Relaxed structures: YC2

Films of YC2 with (100) faces were cut to different thicknesses. Each has the bulk's composition, and bare surfaces. The in-plane lattice was held at the bulk's, and all atoms relaxed.

The (100) surface of YC2 (I4/mmm), 3.6 Å film, relaxed in r2SCAN (VASP):
6
Lattice="3.6768 0 0 0 6.1822 0 0 0 14.8122" pbc="T T F"
C 1.838 0.648 6.375
C 1.838 5.534 6.375
Y 1.838 3.091 6.955
Y 0 0 7.857
C 0 2.443 8.437
C 0 3.74 8.437

The (100) surface of YC2 (I4/mmm), 3.6 Å film, relaxed in PBEsol (GPAW):
6
Lattice="3.614 0 0 0 6.1424 0 0 0 14.8122" pbc="T T F"
C 1.807 0.651 6.38
C 1.807 5.491 6.38
Y 1.807 3.071 6.958
Y 0 0 7.854
C 0 2.42 8.432
C 0 3.722 8.432

The (100) surface of YC2 (I4/mmm), 5.4 Å film, relaxed in r2SCAN (VASP):
9
Lattice="3.6768 0 0 0 6.1822 0 0 0 16.6243" pbc="T T F"
C 1.838 0.634 6.388
C 1.838 5.548 6.388
Y 1.838 3.091 6.741
Y 0 0 8.312
C 0 2.413 8.312
C 0 3.769 8.312
Y 1.838 3.091 9.883
C 1.838 0.634 10.236
C 1.838 5.548 10.236

The (100) surface of YC2 (I4/mmm), 5.4 Å film, relaxed in PBEsol (GPAW):
9
Lattice="3.614 0 0 0 6.1424 0 0 0 16.6243" pbc="T T F"
C 1.807 0.637 6.419
C 1.807 5.505 6.419
Y 1.807 3.071 6.746
Y 0 0 8.312
C 0 2.395 8.312
C 0 3.747 8.312
Y 1.807 3.071 9.878
C 1.807 0.637 10.205
C 1.807 5.505 10.205

The (100) surface of YC2 (I4/mmm), 7.2 Å film, relaxed in r2SCAN (VASP):
12
Lattice="3.6768 0 0 0 6.1822 0 0 0 18.4365" pbc="T T F"
C 1.838 0.641 6.377
C 1.838 5.542 6.377
Y 1.838 3.091 6.817
Y 0 0 8.094
C 0 2.432 8.356
C 0 3.75 8.356
C 1.838 0.659 10.08
C 1.838 5.524 10.08
Y 1.838 3.091 10.343
Y 0 0 11.62
C 0 2.451 12.059
C 0 3.732 12.059

The (100) surface of YC2 (I4/mmm), 7.2 Å film, relaxed in PBEsol (GPAW):
12
Lattice="3.614 0 0 0 6.1424 0 0 0 18.4365" pbc="T T F"
C 1.807 0.643 6.409
C 1.807 5.499 6.409
Y 1.807 3.071 6.863
Y 0 0 8.106
C 0 2.409 8.396
C 0 3.733 8.396
C 1.807 0.662 10.04
C 1.807 5.481 10.04
Y 1.807 3.071 10.331
Y 0 0 11.573
C 0 2.428 12.028
C 0 3.715 12.028

The (100) surface of YC2 (I4/mmm), 9.1 Å film, relaxed in r2SCAN (VASP):
15
Lattice="3.6768 0 0 0 6.1822 0 0 0 20.2486" pbc="T T F"
C 1.838 0.638 6.351
C 1.838 5.545 6.351
Y 1.838 3.091 6.759
Y 0 0 8.141
C 0 2.427 8.306
C 0 3.755 8.306
C 1.838 0.637 10.124
Y 1.838 3.091 10.124
C 1.838 5.545 10.124
C 0 2.427 11.943
C 0 3.755 11.943
Y 0 0 12.107
Y 1.838 3.091 13.49
C 1.838 0.638 13.897
C 1.838 5.545 13.897

The (100) surface of YC2 (I4/mmm), 9.1 Å film, relaxed in PBEsol (GPAW):
15
Lattice="3.614 0 0 0 6.1424 0 0 0 20.2486" pbc="T T F"
C 1.807 0.641 6.403
C 1.807 5.502 6.403
Y 1.807 3.071 6.798
Y 0 0 8.173
C 0 2.406 8.338
C 0 3.736 8.338
C 1.807 0.641 10.124
Y 1.807 3.071 10.124
C 1.807 5.501 10.124
C 0 2.406 11.91
C 0 3.736 11.91
Y 0 0 12.075
Y 1.807 3.071 13.451
C 1.807 0.641 13.846
C 1.807 5.502 13.846
